Relaxed structures: TaCo2

In TaCo2, one Co atom in 24 (site 2 of 2) was replaced by As or Sn. All runs used one cell of 36 atoms, in which the atoms and the lattice relaxed.

As substituting for Co (site 2 of 2) in TaCo2 (P63/mmc), 1 in 24, spin-polarized, relaxed in PBEsol:
{"group": "Amm2", "cell": {"a": 7.694, "b": 14.172, "c": 8.114}, "sites": [["As", "2b", 0.5, 0, 0.5013], ["Co", "2a", 0, 0, 0.832], ["Co", "4c", 0.2477, 0, 0.6643], ["Co", "4d", 0, 0.083, 0.0822], ["Co", "4d", 0, 0.0831, 0.5793], ["Co", "4d", 0, 0.166, 0.3329], ["Co", "4d", 0, 0.2491, 0.5818], ["Co", "4e", 0.5, 0.0837, 0.2548], ["Co", "4e", 0.5, 0.086, 0.7541], ["Co", "4e", 0.5, 0.1661, 0.0015], ["Co", "4e", 0.5, 0.2495, 0.2541], ["Co", "8f", 0.25, 0.1675, 0.1672], ["Ta", "4c", 0.1814, 0, 0.3324], ["Ta", "4c", 0.3166, 0, 0.0031], ["Ta", "8f", 0.1827, 0.163, 0.8308], ["Ta", "8f", 0.312, 0.173, 0.4986]]}

Sn substituting for Co (site 2 of 2) in TaCo2 (P63/mmc), 1 in 24, spin-polarized, relaxed in r2SCAN:
{"group": "Amm2", "cell": {"a": 7.872, "b": 14.388, "c": 8.368}, "sites": [["Co", "2b", 0.5, 0, 0.5053], ["Co", "4c", 0.257, 0, 0.3441], ["Co", "4d", 0, 0.0846, 0.9053], ["Co", "4d", 0, 0.0864, 0.4296], ["Co", "4d", 0, 0.1679, 0.6633], ["Co", "4d", 0, 0.2482, 0.4181], ["Co", "4e", 0.5, 0.0819, 0.7482], ["Co", "4e", 0.5, 0.0853, 0.2481], ["Co", "4e", 0.5, 0.1666, 0.0038], ["Co", "4e", 0.5, 0.2493, 0.248], ["Co", "8f", 0.251, 0.1668, 0.8316], ["Sn", "2a", 0, 0, 0.164], ["Ta", "4c", 0.1933, 0, 0.6685], ["Ta", "4c", 0.3173, 0, 0.9963], ["Ta", "8f", 0.1956, 0.1704, 0.1666], ["Ta", "8f", 0.3109, 0.1666, 0.4978]]}

Sn substituting for Co (site 2 of 2) in TaCo2 (P63/mmc), 1 in 24, spin-polarized, relaxed in PBEsol:
{"group": "Amm2", "cell": {"a": 7.726, "b": 14.227, "c": 8.183}, "sites": [["Co", "2a", 0, 0, 0.8359], ["Co", "4c", 0.2426, 0, 0.6777], ["Co", "4d", 0, 0.0828, 0.5802], ["Co", "4d", 0, 0.0836, 0.0817], ["Co", "4d", 0, 0.1658, 0.3325], ["Co", "4d", 0, 0.249, 0.5817], ["Co", "4e", 0.5, 0.0845, 0.2413], ["Co", "4e", 0.5, 0.0861, 0.7658], ["Co", "4e", 0.5, 0.1699, 0.0012], ["Co", "4e", 0.5, 0.2495, 0.2537], ["Co", "8f", 0.2495, 0.1678, 0.166], ["Sn", "2b", 0.5, 0, 0.5008], ["Ta", "4c", 0.1779, 0, 0.3315], ["Ta", "4c", 0.316, 0, 0.0061], ["Ta", "8f", 0.1824, 0.162, 0.8278], ["Ta", "8f", 0.3094, 0.1758, 0.4953]]}
